Relaxed structures: SnPt2S6

In SnPt2S6, a fraction x of the Pt atoms was replaced by V. Every composition used one cell of 9 atoms with 2 of these sites, and the atoms and the lattice relaxed.

SnPt2S6 (C2/m), relaxed in r2SCAN+D3(BJ) (VASP):
{"group": "C2/m", "cell": {"a": 11.342, "b": 3.578, "c": 9.907, "beta": 113.51}, "sites": [["Pt", "4i", 0.1687, 0.5, 0.3358], ["S", "4i", 0.0159, 0, 0.2649], ["S", "4i", 0.1747, 0.5, 0.098], ["S", "4i", 0.1791, 0.5, 0.5804], ["Sn", "2a", 0, 0, 0]]}

SnPt2S6 (C2/m), relaxed in rev-vdW-DF2 (VASP):
{"group": "C2/m", "cell": {"a": 11.267, "b": 3.603, "c": 9.924, "beta": 112.89}, "sites": [["Pt", "4i", 0.1688, 0.5, 0.336], ["S", "4i", 0.0153, 0, 0.2667], ["S", "4i", 0.1775, 0.5, 0.0989], ["S", "4i", 0.1779, 0.5, 0.5811], ["Sn", "2a", 0, 0, 0]]}

SnVPtS6 (Cm), spin-polarized, unstable to distortion according to a learned potential, relaxed in r2SCAN+D3(BJ) (VASP):
{"group": "Cm", "cell": {"a": 11.647, "b": 3.517, "c": 9.829, "beta": 116.64}, "sites": [["Pt", "2a", 0.3222, 0, 0.6493], ["S", "2a", 0.0198, 0, 0.2675], ["S", "2a", 0.1644, 0.5, 0.5845], ["S", "2a", 0.175, 0.5, 0.0978], ["S", "2a", 0.3259, 0, 0.8949], ["S", "2a", 0.3314, 0, 0.4093], ["S", "2a", 0.4766, 0.5, 0.7276], ["Sn", "2a", 0.0047, 0, 0.0059], ["V", "2a", 0.18, 0.5, 0.3633]]}

SnVPtS6 (Cm), spin-polarized, unstable to distortion according to a learned potential, relaxed in rev-vdW-DF2 (VASP):
{"group": "Cm", "cell": {"a": 11.568, "b": 3.519, "c": 9.846, "beta": 116.22}, "sites": [["Pt", "2a", 0.1788, 0.5, 0.3518], ["S", "2a", 0.0216, 0, 0.2733], ["S", "2a", 0.1674, 0.5, 0.5923], ["S", "2a", 0.1781, 0.5, 0.1069], ["S", "2a", 0.3215, 0, 0.8986], ["S", "2a", 0.3387, 0, 0.4167], ["S", "2a", 0.48, 0.5, 0.7305], ["Sn", "2a", 0.4956, 0.5, 0.9946], ["V", "2a", 0.3184, 0, 0.6354]]}

SnV2S6 (C2/m), spin-polarized, relaxed in rev-vdW-DF2 (VASP):
{"group": "C2/m", "cell": {"a": 11.808, "b": 3.315, "c": 9.896, "beta": 116.46}, "sites": [["S", "4i", 0.0179, 0, 0.2696], ["S", "4i", 0.1616, 0.5, 0.5802], ["S", "4i", 0.1835, 0.5, 0.1147], ["Sn", "2a", 0, 0, 0], ["V", "4i", 0.1833, 0.5, 0.3602]]}
